Relaxed structures from a DFT study of interstitial Co in Al2O3 (R-3c)

They can include metastable forms and reference structures, such as a clean host or a free molecule. Learned potentials proposed many of the starting structures, and made any amorphous part.

A periodic cell (Al32CoO48, charge +3), relaxed in r2SCAN:
81
Lattice="-4.7595 -8.2436 0 -9.5189 0 0 -4.7595 -2.7479 -8.6638" pbc="T T T"
Al -9.512 -8.262 -8.436
Al -11.915 -4.119 -8.435
Al -7.126 -4.11 -8.435
Al -14.278 -8.246 -8.274
O -13.329 -9.604 -7.551
O -8.59 -9.617 -7.58
O -15.928 -8.388 -7.551
O -11.142 -8.332 -7.551
O -8.753 -6.759 -7.644
O -13.578 -6.743 -7.551
O -10.997 -5.531 -7.644
O -6.251 -5.487 -7.551
O -13.551 -4.242 -7.581
O -8.808 -4.203 -7.643
O -11.162 -2.671 -7.551
O -6.415 -2.631 -7.58
Al -11.942 -6.867 -6.772
Al -7.123 -6.91 -6.77
Al -9.493 -2.718 -6.77
Al -4.759 -2.75 -6.758
Al -9.521 -5.498 -6.59
Al -16.666 -9.627 -6.253
Al -11.886 -9.621 -6.253
Al -14.283 -5.485 -6.253
O -15.007 -9.758 -5.414
O -10.254 -9.748 -5.412
O -12.606 -8.122 -5.413
O -7.866 -8.106 -5.406
O -15.222 -6.858 -5.413
O -10.334 -6.823 -5.393
O -12.604 -5.626 -5.407
O -7.959 -5.544 -5.39
O -10.26 -4.127 -5.392
O -5.471 -4.01 -5.411
O -8.085 -2.761 -5.406
O -12.83 -2.735 -5.412
Al -9.501 -8.326 -4.582
Al -14.279 -8.246 -4.574
Al -11.978 -4.099 -4.582
Al -7.078 -4.067 -4.583
Co -9.518 -5.497 -4.331
Al -11.96 -6.927 -4.081
Al -7.059 -6.895 -4.08
Al -9.535 -2.668 -4.08
Al -4.758 -2.749 -4.09
O -6.206 -8.259 -3.251
O -10.952 -8.233 -3.256
O -13.566 -6.985 -3.252
O -8.777 -6.868 -3.272
O -11.077 -5.452 -3.273
O -6.432 -5.368 -3.257
O -8.702 -4.17 -3.27
O -11.17 -2.888 -3.257
O -8.783 -1.246 -3.252
O -3.815 -4.136 -3.249
O -6.431 -2.873 -3.25
O -4.03 -1.237 -3.249
Al -4.754 -5.51 -2.41
Al -7.151 -1.374 -2.411
Al -2.371 -1.366 -2.41
Al -9.518 -5.497 -2.073
Al -9.544 -8.279 -1.892
Al -14.278 -8.245 -1.904
Al -11.915 -4.084 -1.893
Al -7.096 -4.128 -1.892
O -12.621 -8.363 -1.083
O -7.875 -8.323 -1.111
O -5.487 -6.753 -1.082
O -12.786 -5.507 -1.112
O -5.459 -4.251 -1.112
O -7.895 -2.663 -1.112
O -3.109 -2.606 -1.112
O -10.448 -1.378 -1.083
O -5.709 -1.391 -1.112
O -10.229 -6.792 -1.019
O -8.042 -5.465 -1.019
O -10.285 -4.236 -1.02
Al -4.759 -2.749 -0.388
Al -11.912 -6.884 -0.228
Al -7.122 -6.875 -0.228
Al -9.525 -2.733 -0.228

A periodic cell (Al32CoO48, charge +1, atomic moments summing to 2 μB), relaxed in r2SCAN:
81
Lattice="-4.7595 -8.2436 0 -9.5189 0 0 -4.7595 -2.7479 -8.6638" pbc="T T T"
Al -9.533 -8.258 -8.428
Al -11.919 -4.115 -8.428
Al -7.14 -4.119 -8.428
Al -14.29 -8.244 -8.309
O -13.359 -9.621 -7.554
O -8.612 -9.616 -7.571
O -15.947 -8.363 -7.554
O -11.178 -8.36 -7.576
O -8.778 -6.759 -7.628
O -13.563 -6.75 -7.554
O -10.999 -5.518 -7.628
O -6.228 -5.491 -7.575
O -13.556 -4.233 -7.571
O -8.814 -4.215 -7.626
O -11.187 -2.64 -7.574
O -6.423 -2.643 -7.572
Al -11.92 -6.882 -6.74
Al -7.137 -6.873 -6.74
Al -9.535 -2.736 -6.74
Al -4.771 -2.749 -6.738
Al -9.53 -5.498 -6.5
Al -16.677 -9.617 -6.244
Al -11.909 -9.627 -6.245
Al -14.285 -5.491 -6.244
O -10.454 -6.93 -5.458
O -7.828 -5.579 -5.458
O -10.309 -3.987 -5.456
O -15.022 -9.724 -5.409
O -10.268 -9.746 -5.408
O -12.645 -8.141 -5.409
O -7.883 -8.118 -5.407
O -15.203 -6.872 -5.409
O -12.624 -5.614 -5.405
O -5.483 -4.011 -5.406
O -8.086 -2.76 -5.406
O -12.842 -2.735 -5.407
Al -9.526 -8.289 -4.573
Al -14.29 -8.245 -4.568
Al -11.951 -4.105 -4.571
Al -7.117 -4.097 -4.571
Co -9.533 -5.496 -4.331
Al -11.945 -6.898 -4.081
Al -7.111 -6.887 -4.082
Al -9.536 -2.706 -4.08
Al -4.771 -2.75 -4.085
O -6.22 -8.259 -3.247
O -10.977 -8.236 -3.247
O -13.578 -6.984 -3.246
O -8.755 -7.006 -3.2
O -11.23 -5.418 -3.188
O -6.437 -5.38 -3.246
O -8.61 -4.067 -3.197
O -3.857 -4.122 -3.244
O -11.179 -2.878 -3.248
O -6.417 -2.855 -3.243
O -4.039 -1.271 -3.245
O -8.794 -1.249 -3.245
Al -4.777 -5.503 -2.409
Al -7.153 -1.368 -2.409
Al -2.384 -1.377 -2.409
Al -9.534 -5.497 -2.159
Al -9.526 -8.257 -1.913
Al -14.29 -8.245 -1.915
Al -11.925 -4.121 -1.912
Al -7.143 -4.114 -1.912
O -12.638 -8.352 -1.081
O -7.875 -8.355 -1.079
O -5.506 -6.761 -1.082
O -12.835 -5.503 -1.077
O -5.498 -4.245 -1.099
O -7.884 -2.634 -1.078
O -3.114 -2.631 -1.099
O -10.449 -1.379 -1.081
O -5.703 -1.373 -1.099
O -10.246 -6.781 -1.025
O -8.064 -5.478 -1.027
O -10.282 -4.234 -1.025
Al -4.772 -2.75 -0.346
Al -11.921 -6.875 -0.225
Al -7.143 -6.879 -0.226
Al -9.528 -2.737 -0.225

A periodic cell (Al32CoO48, charge -1), relaxed in r2SCAN:
81
Lattice="-4.7595 -8.2436 0 -9.5189 0 0 -4.7595 -2.7479 -8.6638" pbc="T T T"
Al -14.272 -8.228 -8.428
Al -9.516 -8.237 -8.37
Al -11.883 -4.127 -8.421
Al -7.121 -4.102 -8.419
O -6.231 -5.551 -7.651
O -13.371 -9.592 -7.583
O -15.925 -8.366 -7.588
O -11.174 -8.326 -7.566
O -8.796 -6.757 -7.592
O -13.542 -6.75 -7.578
O -10.972 -5.493 -7.574
O -13.52 -4.23 -7.621
O -8.777 -4.211 -7.573
O -11.18 -2.633 -7.563
O -6.43 -2.569 -7.629
O -8.578 -9.599 -7.545
Al -4.75 -2.728 -6.77
Al -11.909 -6.863 -6.723
Al -7.156 -6.89 -6.748
Al -9.535 -2.72 -6.748
Al -11.89 -9.585 -6.275
Al -14.287 -5.52 -6.317
Al -9.582 -5.504 -6.282
Al -16.674 -9.62 -6.221
O -5.642 -3.944 -5.828
O -15.222 -6.978 -5.481
O -7.979 -5.667 -5.485
O -8.115 -2.674 -5.451
O -15.027 -9.734 -5.401
O -10.264 -9.711 -5.395
O -12.636 -8.127 -5.405
O -7.886 -8.145 -5.404
O -10.451 -6.883 -5.417
O -12.585 -5.607 -5.426
O -10.253 -4 -5.417
O -12.849 -2.754 -5.392
Al -7.314 -4.114 -4.822
Al -14.281 -8.249 -4.561
Al -9.518 -8.234 -4.559
Al -11.906 -4.105 -4.553
Co -5.486 -4.865 -4.25
Al -11.882 -6.853 -4.082
Al -7.122 -6.829 -4.077
Al -9.526 -2.72 -4.079
Al -4.83 -2.715 -3.983
O -8.788 -6.971 -3.252
O -8.571 -4.12 -3.302
O -10.967 -8.207 -3.224
O -6.204 -8.248 -3.245
O -13.5 -7.004 -3.204
O -11.123 -5.38 -3.249
O -3.69 -4.086 -3.166
O -11.127 -2.826 -3.229
O -8.798 -1.246 -3.235
O -4.025 -1.238 -3.224
O -6.43 -2.699 -3.109
O -6.426 -5.649 -2.856
Al -9.48 -5.482 -2.41
Al -2.372 -1.357 -2.401
Al -7.162 -1.298 -2.36
Al -4.669 -5.522 -2.261
Al -7.081 -4.093 -1.989
Al -14.278 -8.234 -1.911
Al -9.511 -8.221 -1.916
Al -11.847 -4.099 -1.905
O -12.617 -8.338 -1.063
O -7.854 -8.327 -1.095
O -10.238 -6.748 -1.073
O -8.076 -5.458 -1.053
O -10.217 -4.221 -1.096
O -7.863 -2.63 -1.068
O -3.093 -2.607 -1.075
O -10.431 -1.359 -1.076
O -5.4 -6.79 -0.964
O -12.766 -5.483 -1.04
O -5.45 -4.219 -1.044
O -5.657 -1.325 -1.022
Al -7.129 -6.838 -0.26
Al -9.501 -2.736 -0.255
Al -11.874 -6.865 -0.211
Al -4.737 -2.732 -0.242

A periodic cell (Al32CoO48, charge -3), relaxed in r2SCAN:
81
Lattice="-4.7595 -8.2436 0 -9.5189 0 0 -4.7595 -2.7479 -8.6638" pbc="T T T"
Al -14.286 -8.219 -8.417
Al -11.891 -4.134 -8.392
Al -9.53 -8.25 -8.337
Al -7.01 -4.081 -8.21
O -11.179 -10.557 -7.753
O -6.252 -5.812 -7.822
O -13.409 -9.571 -7.572
O -15.93 -8.418 -7.568
O -11.191 -8.226 -7.573
O -8.804 -6.767 -7.576
O -13.542 -6.748 -7.557
O -10.957 -5.475 -7.557
O -13.529 -4.234 -7.582
O -8.774 -4.209 -7.559
O -11.173 -2.649 -7.557
O -8.597 -9.626 -7.526
Al -7.156 -6.933 -6.747
Al -11.926 -6.825 -6.711
Al -4.828 -2.792 -6.663
Al -9.529 -2.721 -6.728
O -6.224 -4.035 -6.547
Al -11.907 -9.55 -6.332
Al -9.571 -5.514 -6.254
Al -16.66 -9.626 -6.223
Al -14.376 -5.408 -6.245
O -15.234 -7.013 -5.458
O -7.974 -5.703 -5.461
O -15.012 -9.739 -5.388
O -10.287 -9.725 -5.414
O -7.886 -8.165 -5.403
O -12.633 -8.133 -5.393
O -10.415 -6.914 -5.401
O -12.484 -5.643 -5.408
O -10.242 -4.006 -5.397
O -12.768 -2.705 -5.389
O -8.108 -2.659 -5.438
Al -7.118 -4.126 -5.024
Al -14.276 -8.261 -4.55
Al -9.505 -8.265 -4.55
Al -11.938 -4.103 -4.553
Co -5.309 -4.836 -4.221
Al -11.862 -6.853 -4.086
Al -7.115 -6.803 -4.08
Al -9.486 -2.754 -4.069
Al -4.849 -2.756 -3.984
O -8.557 -4.118 -3.278
O -6.202 -8.251 -3.22
O -10.971 -8.212 -3.212
O -13.496 -7.002 -3.206
O -8.789 -6.979 -3.248
O -11.11 -5.391 -3.239
O -11.099 -2.815 -3.197
O -8.792 -1.247 -3.21
O -4.033 -1.247 -3.228
O -3.65 -4.083 -3.113
O -6.393 -2.667 -3.023
O -6.465 -5.642 -2.856
Al -9.469 -5.475 -2.422
Al -2.383 -1.359 -2.342
Al -7.162 -1.29 -2.328
Al -4.674 -5.51 -2.228
Al -7.084 -4.075 -2.036
Al -14.287 -8.236 -1.9
Al -9.51 -8.221 -1.91
Al -11.83 -4.088 -1.88
O -7.863 -8.301 -1.115
O -10.248 -6.757 -1.065
O -8.089 -5.44 -1.053
O -10.185 -4.254 -1.13
O -3.099 -2.593 -1.081
O -12.625 -8.337 -1.049
O -5.375 -6.75 -1.003
O -12.752 -5.483 -1.014
O -5.446 -4.207 -1.039
O -7.87 -2.622 -1.036
O -10.421 -1.346 -1.013
O -5.656 -1.304 -0.991
Al -7.138 -6.794 -0.344
Al -11.883 -6.876 -0.19
Al -9.506 -2.78 -0.229
Al -4.712 -2.716 -0.231

A periodic cell (Al32CoO48, charge -2, atomic moments summing to 1 μB), relaxed in r2SCAN:
81
Lattice="-4.7595 -8.2436 0 -9.5189 0 0 -4.7595 -2.7479 -8.6638" pbc="T T T"
Al -14.29 -8.227 -8.424
Al -11.877 -4.125 -8.405
Al -9.529 -8.235 -8.324
Al -6.998 -4.084 -8.174
O -6.226 -5.811 -7.831
O -11.184 -10.568 -7.742
O -13.405 -9.567 -7.574
O -11.185 -8.229 -7.56
O -13.522 -6.745 -7.581
O -10.947 -5.464 -7.552
O -13.524 -4.211 -7.618
O -11.17 -2.64 -7.555
O -8.593 -9.611 -7.524
O -15.922 -8.394 -7.54
O -8.791 -6.751 -7.549
O -8.759 -4.209 -7.546
Al -7.144 -6.907 -6.72
Al -11.898 -6.817 -6.71
Al -4.82 -2.768 -6.687
Al -9.523 -2.714 -6.721
O -6.202 -4.047 -6.519
Al -14.32 -5.42 -6.442
Al -11.915 -9.538 -6.332
Al -16.659 -9.62 -6.22
Al -9.537 -5.498 -6.232
O -15.011 -9.712 -5.381
O -10.287 -9.739 -5.407
O -12.636 -8.12 -5.392
O -7.869 -8.145 -5.381
O -15.226 -6.881 -5.372
O -10.404 -6.901 -5.39
O -7.92 -5.662 -5.404
O -12.499 -5.637 -5.408
O -10.24 -3.992 -5.393
O -12.784 -2.708 -5.397
O -8.094 -2.652 -5.425
Al -7.061 -4.071 -4.96
Al -11.936 -4.094 -4.562
Al -9.513 -8.268 -4.547
Al -14.274 -8.243 -4.534
Co -5.14 -4.988 -4.347
Al -11.867 -6.854 -4.084
Al -9.498 -2.753 -4.065
Al -7.153 -6.856 -4.029
Al -4.857 -2.753 -4.006
O -8.559 -4.115 -3.266
O -6.209 -8.259 -3.208
O -10.978 -8.225 -3.22
O -13.503 -6.999 -3.199
O -8.809 -6.98 -3.235
O -11.148 -5.379 -3.236
O -11.139 -2.833 -3.207
O -8.798 -1.254 -3.204
O -4.046 -1.253 -3.236
O -3.754 -4.09 -3.121
O -6.395 -2.722 -3.052
O -6.446 -5.61 -2.904
Al -9.492 -5.471 -2.425
Al -2.404 -1.368 -2.324
Al -7.157 -1.313 -2.342
Al -4.708 -5.543 -2.209
Al -7.105 -4.093 -2.007
Al -14.288 -8.252 -1.889
Al -9.523 -8.224 -1.903
Al -11.867 -4.104 -1.891
O -12.622 -8.339 -1.054
O -7.878 -8.305 -1.119
O -10.26 -6.754 -1.063
O -8.089 -5.447 -1.059
O -10.201 -4.262 -1.145
O -7.864 -2.628 -1.052
O -3.115 -2.618 -1.09
O -5.397 -6.764 -1
O -12.771 -5.485 -1.008
O -5.457 -4.222 -1.031
O -10.438 -1.354 -1.017
O -5.662 -1.319 -1.002
Al -7.154 -6.812 -0.337
Al -9.512 -2.788 -0.307
Al -11.887 -6.874 -0.186
Al -4.712 -2.718 -0.222

A periodic cell (Al32CoO48, atomic moments summing to 1 μB), relaxed in r2SCAN:
81
Lattice="-4.7595 -8.2436 0 -9.5189 0 0 -4.7595 -2.7479 -8.6638" pbc="T T T"
Al -14.281 -8.231 -8.415
Al -11.873 -4.111 -8.439
Al -7.131 -4.097 -8.42
Al -9.512 -8.221 -8.341
O -13.363 -9.595 -7.573
O -8.564 -9.581 -7.557
O -15.92 -8.331 -7.566
O -11.172 -8.327 -7.567
O -13.533 -6.734 -7.597
O -8.78 -6.737 -7.566
O -10.963 -5.48 -7.586
O -6.206 -5.487 -7.593
O -13.527 -4.204 -7.631
O -8.78 -4.211 -7.578
O -11.165 -2.621 -7.58
O -6.42 -2.592 -7.602
Al -4.742 -2.694 -6.792
Al -11.883 -6.852 -6.731
Al -7.14 -6.846 -6.716
Al -9.522 -2.723 -6.743
Al -14.215 -5.469 -6.402
Al -11.902 -9.583 -6.266
Al -9.537 -5.476 -6.258
Al -16.65 -9.586 -6.236
O -5.52 -3.822 -5.606
O -12.562 -5.589 -5.454
O -15.015 -9.72 -5.404
O -10.252 -9.658 -5.424
O -12.639 -8.108 -5.408
O -7.878 -8.115 -5.391
O -15.218 -6.903 -5.426
O -10.439 -6.855 -5.412
O -7.912 -5.603 -5.418
O -10.246 -3.987 -5.413
O -12.814 -2.719 -5.418
O -8.09 -2.694 -5.432
Al -7.204 -4.051 -4.665
Al -14.28 -8.251 -4.554
Al -9.53 -8.212 -4.563
Al -11.902 -4.095 -4.581
Co -5.342 -5.198 -4.308
Al -11.891 -6.859 -4.086
Al -9.532 -2.737 -4.086
Al -4.777 -2.675 -4.118
Al -7.187 -6.88 -4.033
O -8.586 -4.125 -3.266
O -3.842 -4.064 -3.254
O -6.413 -2.845 -3.253
O -6.207 -8.26 -3.242
O -10.985 -8.239 -3.243
O -13.513 -7.013 -3.202
O -8.837 -6.973 -3.237
O -11.182 -5.364 -3.245
O -11.169 -2.847 -3.243
O -8.79 -1.272 -3.238
O -4.032 -1.234 -3.245
O -6.516 -5.659 -2.848
Al -9.526 -5.48 -2.396
Al -7.136 -1.373 -2.409
Al -2.387 -1.364 -2.406
Al -4.732 -5.565 -2.208
Al -14.265 -8.265 -1.908
Al -9.528 -8.228 -1.92
Al -11.895 -4.099 -1.93
Al -7.128 -4.146 -1.926
O -12.609 -8.356 -1.074
O -7.865 -8.336 -1.092
O -10.26 -6.748 -1.075
O -12.794 -5.472 -1.054
O -10.253 -4.218 -1.093
O -7.853 -2.641 -1.099
O -3.107 -2.62 -1.081
O -10.443 -1.372 -1.084
O -5.669 -1.368 -1.081
O -5.412 -6.809 -0.96
O -8.105 -5.471 -1.025
O -5.471 -4.234 -1.041
Al -9.507 -2.741 -0.297
Al -11.886 -6.862 -0.224
Al -7.141 -6.851 -0.245
Al -4.745 -2.734 -0.235

A periodic cell (Al32CoO48, charge +2, atomic moments summing to 1 μB), relaxed in r2SCAN:
81
Lattice="-4.7595 -8.2436 0 -9.5189 0 0 -4.7595 -2.7479 -8.6638" pbc="T T T"
Al -9.516 -8.263 -8.436
Al -11.907 -4.12 -8.432
Al -7.125 -4.116 -8.439
Al -14.273 -8.24 -8.289
O -13.336 -9.61 -7.554
O -8.593 -9.621 -7.576
O -15.928 -8.376 -7.552
O -11.152 -8.346 -7.565
O -8.756 -6.761 -7.645
O -13.551 -6.746 -7.552
O -10.98 -5.521 -7.631
O -6.219 -5.49 -7.579
O -13.541 -4.238 -7.579
O -8.802 -4.207 -7.637
O -11.162 -2.663 -7.556
O -6.415 -2.638 -7.582
Al -7.116 -6.882 -6.759
Al -4.757 -2.754 -6.752
Al -9.5 -2.727 -6.757
Al -11.91 -6.872 -6.745
Al -9.494 -5.507 -6.553
Al -11.89 -9.622 -6.254
Al -14.269 -5.491 -6.254
Al -16.663 -9.623 -6.25
O -7.843 -5.571 -5.471
O -15.004 -9.756 -5.411
O -10.253 -9.748 -5.415
O -12.613 -8.132 -5.406
O -7.868 -8.115 -5.41
O -15.191 -6.875 -5.419
O -10.389 -6.868 -5.426
O -12.607 -5.619 -5.4
O -10.261 -4.094 -5.39
O -5.462 -4.01 -5.419
O -8.078 -2.765 -5.411
O -12.825 -2.735 -5.407
Al -9.512 -8.308 -4.589
Al -14.275 -8.25 -4.572
Al -11.968 -4.104 -4.559
Al -7.08 -4.09 -4.597
Co -9.519 -5.497 -4.332
Al -11.957 -6.904 -4.066
Al -7.069 -6.89 -4.104
Al -9.525 -2.686 -4.074
Al -4.762 -2.745 -4.091
O -6.212 -8.259 -3.256
O -10.959 -8.23 -3.252
O -8.776 -6.9 -3.273
O -6.43 -5.376 -3.263
O -11.169 -2.879 -3.253
O -6.424 -2.862 -3.257
O -4.033 -1.239 -3.252
O -13.575 -6.985 -3.244
O -11.194 -5.424 -3.193
O -8.648 -4.127 -3.237
O -3.846 -4.119 -3.244
O -8.784 -1.247 -3.249
Al -4.768 -5.503 -2.409
Al -7.147 -1.372 -2.409
Al -2.374 -1.371 -2.413
Al -9.543 -5.487 -2.11
Al -9.537 -8.268 -1.906
Al -14.28 -8.241 -1.911
Al -11.921 -4.113 -1.904
Al -7.127 -4.122 -1.918
O -12.622 -8.357 -1.081
O -7.875 -8.332 -1.107
O -5.497 -6.757 -1.084
O -12.818 -5.505 -1.084
O -5.486 -4.249 -1.111
O -7.885 -2.649 -1.098
O -3.11 -2.619 -1.111
O -10.445 -1.373 -1.087
O -5.701 -1.384 -1.109
O -10.235 -6.787 -1.026
O -8.057 -5.474 -1.032
O -10.281 -4.233 -1.018
Al -4.764 -2.755 -0.374
Al -11.912 -6.878 -0.224
Al -7.13 -6.874 -0.231
Al -9.521 -2.732 -0.227

A periodic cell (Al32CoO48, charge +2, atomic moments summing to 3 μB), relaxed in r2SCAN:
81
Lattice="-4.7595 -8.2436 0 -9.5189 0 0 -4.7595 -2.7479 -8.6638" pbc="T T T"
Al -9.52 -8.26 -8.438
Al -11.91 -4.117 -8.438
Al -7.124 -4.116 -8.439
Al -14.276 -8.245 -8.276
O -8.757 -6.758 -7.65
O -8.598 -9.613 -7.577
O -11.157 -8.351 -7.569
O -10.99 -5.524 -7.648
O -6.224 -5.489 -7.573
O -13.543 -4.236 -7.578
O -8.803 -4.207 -7.649
O -11.172 -2.65 -7.57
O -6.415 -2.64 -7.577
O -13.342 -9.619 -7.546
O -15.934 -8.37 -7.546
O -13.555 -6.747 -7.546
Al -11.908 -6.877 -6.75
Al -7.124 -6.878 -6.753
Al -9.519 -2.736 -6.753
Al -4.758 -2.75 -6.753
Al -9.513 -5.497 -6.577
Al -16.667 -9.617 -6.252
Al -11.896 -9.627 -6.252
Al -14.27 -5.491 -6.252
O -10.391 -6.88 -5.451
O -7.871 -5.565 -5.46
O -10.26 -9.753 -5.414
O -15.008 -9.74 -5.412
O -12.618 -8.132 -5.409
O -7.875 -8.11 -5.403
O -15.203 -6.867 -5.412
O -12.604 -5.617 -5.401
O -10.279 -4.055 -5.449
O -5.464 -4.012 -5.416
O -8.081 -2.768 -5.404
O -12.832 -2.728 -5.413
Al -9.516 -8.321 -4.585
Al -14.277 -8.245 -4.573
Al -11.965 -4.089 -4.58
Al -7.077 -4.087 -4.589
Co -9.518 -5.497 -4.332
Al -11.96 -6.908 -4.074
Al -7.072 -6.906 -4.083
Al -9.521 -2.673 -4.078
Al -4.76 -2.749 -4.09
O -6.205 -8.266 -3.25
O -10.956 -8.227 -3.259
O -6.433 -5.378 -3.262
O -3.834 -4.127 -3.251
O -11.162 -2.885 -3.26
O -6.419 -2.863 -3.255
O -4.029 -1.255 -3.251
O -13.573 -6.983 -3.247
O -8.758 -6.939 -3.215
O -11.166 -5.43 -3.203
O -8.646 -4.114 -3.212
O -8.777 -1.242 -3.249
Al -4.767 -5.504 -2.41
Al -7.141 -1.368 -2.411
Al -2.37 -1.377 -2.411
Al -9.524 -5.497 -2.086
Al -9.518 -8.258 -1.91
Al -14.279 -8.245 -1.91
Al -11.913 -4.117 -1.91
Al -7.129 -4.118 -1.913
O -12.622 -8.355 -1.086
O -7.865 -8.345 -1.093
O -5.494 -6.759 -1.085
O -12.814 -5.506 -1.09
O -5.482 -4.248 -1.117
O -7.881 -2.643 -1.094
O -3.104 -2.625 -1.117
O -10.439 -1.381 -1.086
O -5.695 -1.375 -1.117
O -10.235 -6.788 -1.015
O -8.048 -5.471 -1.016
O -10.28 -4.237 -1.013
Al -4.761 -2.75 -0.387
Al -11.914 -6.879 -0.224
Al -7.127 -6.878 -0.225
Al -9.517 -2.735 -0.224

A periodic cell (Al32CoO48, charge +4, atomic moments summing to 1 μB), relaxed in r2SCAN:
81
Lattice="-4.7595 -8.2436 0 -9.5189 0 0 -4.7595 -2.7479 -8.6638" pbc="T T T"
Al -9.51 -8.267 -8.436
Al -11.922 -4.121 -8.436
Al -7.125 -4.106 -8.434
Al -14.275 -8.243 -8.261
O -8.746 -6.761 -7.65
O -11.003 -5.537 -7.654
O -13.32 -9.597 -7.551
O -8.586 -9.616 -7.579
O -15.924 -8.401 -7.551
O -13.552 -4.243 -7.579
O -8.812 -4.199 -7.646
O -6.418 -2.631 -7.579
O -11.135 -8.326 -7.544
O -13.588 -6.738 -7.547
O -6.262 -5.483 -7.542
O -11.158 -2.681 -7.546
Al -11.955 -6.868 -6.789
Al -7.114 -6.926 -6.793
Al -9.485 -2.701 -6.79
Al -4.76 -2.749 -6.765
Al -9.531 -5.504 -6.623
Al -16.667 -9.629 -6.257
Al -11.881 -9.622 -6.258
Al -14.284 -5.48 -6.255
O -15.007 -9.766 -5.416
O -10.258 -9.755 -5.41
O -12.604 -8.123 -5.42
O -7.864 -8.089 -5.4
O -15.232 -6.851 -5.416
O -10.307 -6.818 -5.389
O -12.594 -5.628 -5.404
O -8.004 -5.518 -5.382
O -10.257 -4.163 -5.386
O -5.466 -4.01 -5.407
O -8.095 -2.771 -5.401
O -12.834 -2.726 -5.411
Al -9.498 -8.348 -4.589
Al -14.28 -8.246 -4.578
Al -12 -4.088 -4.591
Al -7.058 -4.051 -4.573
Co -9.518 -5.497 -4.332
Al -11.979 -6.944 -4.09
Al -7.037 -6.907 -4.072
Al -4.757 -2.749 -4.085
Al -9.539 -2.647 -4.074
O -6.203 -8.268 -3.252
O -10.942 -8.223 -3.262
O -13.571 -6.984 -3.256
O -8.78 -6.831 -3.277
O -11.033 -5.477 -3.281
O -6.443 -5.366 -3.259
O -8.73 -4.177 -3.274
O -11.172 -2.906 -3.263
O -8.779 -1.24 -3.253
O -3.805 -4.144 -3.247
O -6.433 -2.872 -3.244
O -4.03 -1.229 -3.247
Al -4.754 -5.514 -2.408
Al -7.156 -1.373 -2.405
Al -2.37 -1.366 -2.406
Al -9.507 -5.49 -2.04
Al -9.552 -8.294 -1.873
Al -14.277 -8.246 -1.898
Al -11.923 -4.069 -1.87
Al -7.083 -4.127 -1.874
O -12.62 -8.364 -1.084
O -7.879 -8.314 -1.117
O -5.485 -6.752 -1.084
O -12.775 -5.512 -1.121
O -5.449 -4.257 -1.116
O -7.903 -2.668 -1.119
O -3.113 -2.594 -1.112
O -10.452 -1.379 -1.085
O -5.717 -1.398 -1.112
O -10.225 -6.796 -1.017
O -8.034 -5.457 -1.009
O -10.291 -4.234 -1.013
Al -4.762 -2.752 -0.402
Al -11.913 -6.889 -0.229
Al -7.115 -6.874 -0.227
Al -9.527 -2.727 -0.227

A periodic cell (Al32CoO48, charge +4, net moment 1 μB), relaxed in HSE06:
81
Lattice="-4.7595 -8.2436 0 -9.5189 0 0 -4.7595 -2.7479 -8.6638" pbc="T T T"
Al -9.51 -8.266 -8.436
Al -11.922 -4.121 -8.436
Al -7.126 -4.106 -8.434
Al -14.276 -8.244 -8.25
O -8.744 -6.758 -7.656
O -11.001 -5.539 -7.657
O -8.816 -4.198 -7.651
O -8.584 -9.617 -7.58
O -13.554 -4.245 -7.579
O -6.419 -2.628 -7.58
O -13.319 -9.597 -7.548
O -15.924 -8.401 -7.548
O -11.135 -8.326 -7.542
O -13.588 -6.737 -7.545
O -6.263 -5.483 -7.54
O -11.159 -2.682 -7.542
Al -11.955 -6.865 -6.787
Al -7.115 -6.928 -6.792
Al -9.482 -2.702 -6.788
Al -4.76 -2.749 -6.765
Al -9.527 -5.504 -6.632
Al -16.667 -9.632 -6.255
Al -11.882 -9.622 -6.254
Al -14.286 -5.481 -6.252
O -15.007 -9.77 -5.414
O -10.255 -9.754 -5.41
O -12.6 -8.12 -5.417
O -7.862 -8.093 -5.4
O -15.235 -6.851 -5.415
O -10.292 -6.802 -5.379
O -12.597 -5.63 -5.401
O -8.023 -5.512 -5.372
O -10.254 -4.188 -5.374
O -5.469 -4.008 -5.408
O -8.096 -2.766 -5.399
O -12.835 -2.731 -5.41
Al -9.495 -8.347 -4.589
Al -14.279 -8.246 -4.578
Al -12.001 -4.091 -4.587
Al -7.064 -4.049 -4.576
Co -9.518 -5.497 -4.332
Al -11.973 -6.945 -4.087
Al -7.036 -6.903 -4.076
Al -4.758 -2.748 -4.085
Al -9.542 -2.648 -4.074
O -6.202 -8.264 -3.253
O -10.941 -8.229 -3.264
O -13.568 -6.986 -3.255
O -8.783 -6.806 -3.289
O -11.014 -5.483 -3.291
O -6.44 -5.364 -3.263
O -8.745 -4.192 -3.284
O -11.175 -2.902 -3.263
O -8.782 -1.24 -3.253
O -3.802 -4.144 -3.248
O -6.437 -2.875 -3.247
O -4.03 -1.225 -3.249
Al -4.751 -5.514 -2.411
Al -7.155 -1.373 -2.409
Al -2.37 -1.363 -2.408
Al -9.511 -5.491 -2.031
Al -9.555 -8.292 -1.875
Al -14.278 -8.245 -1.898
Al -11.922 -4.066 -1.871
Al -7.082 -4.129 -1.877
O -12.619 -8.366 -1.084
O -7.878 -8.312 -1.121
O -5.483 -6.75 -1.084
O -12.774 -5.511 -1.123
O -5.449 -4.257 -1.118
O -7.902 -2.669 -1.121
O -3.113 -2.593 -1.115
O -10.453 -1.377 -1.083
O -5.718 -1.398 -1.115
O -10.221 -6.797 -1.012
O -8.036 -5.455 -1.006
O -10.293 -4.237 -1.007
Al -4.761 -2.751 -0.414
Al -11.911 -6.889 -0.229
Al -7.115 -6.874 -0.228
Al -9.527 -2.729 -0.227
